Relaxed structures: LaScS2Cl2

In LaScS2Cl2 at 6 GPa, every Sc atom was replaced by Lu or Bi. Each began in the structure of LaScS2Cl2, and the atoms and the lattice relaxed at 6 GPa within its symmetry.

LaScS2Cl2 (R3m), at 6 GPa, relaxed in PBE (Quantum ESPRESSO):
{"group": "R3m", "cell": {"a": 4.587, "c": 21.859}, "sites": [["Cl", "3a", 0, 0, 0.1341], ["Cl", "3a", 0, 0, 0.8792], ["La", "3a", 0, 0, 0.7424], ["S", "3a", 0, 0, 0.372], ["S", "3a", 0, 0, 0.6125], ["Sc", "3a", 0, 0, 0.2598]]}

LaLuS2Cl2 (R3m), at 6 GPa, relaxed in PBE (Quantum ESPRESSO):
{"group": "R3m", "cell": {"a": 4.618, "c": 22.333}, "sites": [["Cl", "3a", 0, 0, 0.1237], ["Cl", "3a", 0, 0, 0.8667], ["La", "3a", 0, 0, 0.2579], ["Lu", "3a", 0, 0, 0.741], ["S", "3a", 0, 0, 0.385], ["S", "3a", 0, 0, 0.6257]]}

LaBiS2Cl2 (R3m), at 6 GPa, relaxed in PBE (Quantum ESPRESSO):
{"group": "R3m", "cell": {"a": 4.677, "c": 23.525}, "sites": [["Bi", "3a", 0, 0, 0.7375], ["Cl", "3a", 0, 0, 0.1311], ["Cl", "3a", 0, 0, 0.8738], ["La", "3a", 0, 0, 0.2544], ["S", "3a", 0, 0, 0.3779], ["S", "3a", 0, 0, 0.6253]]}
